Relaxed structures: SnSiO4

In SnSiO4, every Sn atom was replaced by Ge or W. Each began in the structure of SnSiO4, and the atoms and the lattice relaxed within its symmetry.

GeSiO4 (P-421m), held on the lattice of SnSiO4, relaxed in PBE (VASP):
{"group": "P-42_1m", "cell": {"a": 4.526, "c": 5.974}, "sites": [["Ge", "2c", 0, 0.5, 0.3697], ["O", "4e", 0.1848, 0.6848, 0.6386], ["O", "4e", 0.1925, 0.6925, 0.1117], ["Si", "2c", 0, 0.5, 0.8805]]}
